InLiS (R-3m)

This crystal was modelled from InCuO (R-3m; itself made from Cu2O by substitution) by replacing O by S, then replacing Cu by Li.

How was it computed?
Structure relaxed by r2SCAN in the program VASP. Relaxed separately: PBEsol (Quantum ESPRESSO) and the machine-learned potential PET-OMat-S.

Computing times, on virtual CPUs of a shared AMD EPYC server
Method | k-points | One run
r2SCAN (VASP) | 6×6×6 | not given
PBEsol (Quantum ESPRESSO) | 6×6×6 | 7 min on 8 CPUs
HSE06 (VASP) | 3×3×3 | not given
PET-OMat-S | n/a | under 1 s on 1 CPU
One run is the wall time to compute the 12-atom cell from scratch, at fixed geometry with those k-points, plus any analysis of its bands, orbitals and charges, which differs between methods.

A machine-learned potential finds that this structure, once disturbed, distorts and gains at least 324 meV per atom. In a related crystal, the density of states within 0.4 eV of E_F still moved on a denser k-mesh. The formation energy's elemental references include the S8 molecule. The density of states is a broadened average over interpolated bands, and can be 20% or more from the value at the Fermi level itself. A review of the runs doubts the density of states, as the average over energy may be far from the value at the Fermi level itself, and can even change the other way.

Where are the atoms?
data_InLiS
_symmetry_space_group_name_H-M 'R-3m'
_symmetry_Int_Tables_number 166
_cell_length_a 6.286
_cell_length_b 6.286
_cell_length_c 24.986
_cell_angle_alpha 90
_cell_angle_beta 90
_cell_angle_gamma 120
loop_
_atom_site_label
_atom_site_fract_x
_atom_site_fract_y
_atom_site_fract_z
S1 0 0 0.1135
S2 0 0 0.4134
Li1 0 0.5 0.5
Li2 0 0 0.5
In1 0 0 0
In2 0 0.5 0

What is known of its stability?
At 0 K, PET-OMat-S finds it unstable, with imaginary vibration at the zone centre (down to 193i cm⁻¹).

What does the calculation predict?
Method | Formation energy (eV/atom) | Volume per atom (Å³) | Density of states within 0.4 eV of E_F (states/eV per atom)
r2SCAN | −0.529 | 23.75 | 0.14
PBEsol | −0.412 | 23.18 | 0.16
PET-OMat-S | −0.405 | 25.17 | n/a

It has no band gap in r2SCAN, and the states at the Fermi level are mainly In s and S p.